Relaxed structures: In5BN6

In In5BN6, every B atom was replaced by Al or Sc. Each began in the structure of In5BN6, and the atoms and the lattice relaxed within its symmetry.

In5BN6 (P31m), relaxed in LDA (Quantum ESPRESSO):
{"group": "P31m", "cell": {"a": 5.777, "c": 5.374}, "sites": [["B", "1a", 0, 0, 0.0018], ["In", "2b", "1/3", "2/3", 0.9988], ["In", "3c", 0, 0.3099, 0.5014], ["N", "1a", 0, 0, 0.2935], ["N", "2b", "1/3", "2/3", 0.3933], ["N", "3c", 0, 0.2652, 0.8987]]}

In5AlN6 (P31m), relaxed in LDA (Quantum ESPRESSO):
{"group": "P31m", "cell": {"a": 5.932, "c": 5.538}, "sites": [["Al", "1a", 0, 0, 0.0013], ["In", "2b", "1/3", "2/3", 0.9993], ["In", "3c", 0, 0.3237, 0.5013], ["N", "1a", 0, 0, 0.3408], ["N", "2b", "1/3", "2/3", 0.3845], ["N", "3c", 0, 0.3032, 0.8888]]}

In5ScN6 (P31m), relaxed in LDA (Quantum ESPRESSO):
{"group": "P31m", "cell": {"a": 6.046, "c": 5.6}, "sites": [["In", "2b", "1/3", "2/3", 0.9988], ["In", "3c", 0, 0.3315, 0.5005], ["N", "1a", 0, 0, 0.3688], ["N", "2b", "1/3", "2/3", 0.3812], ["N", "3c", 0, 0.3263, 0.8836], ["Sc", "1a", 0, 0, 0.9989]]}
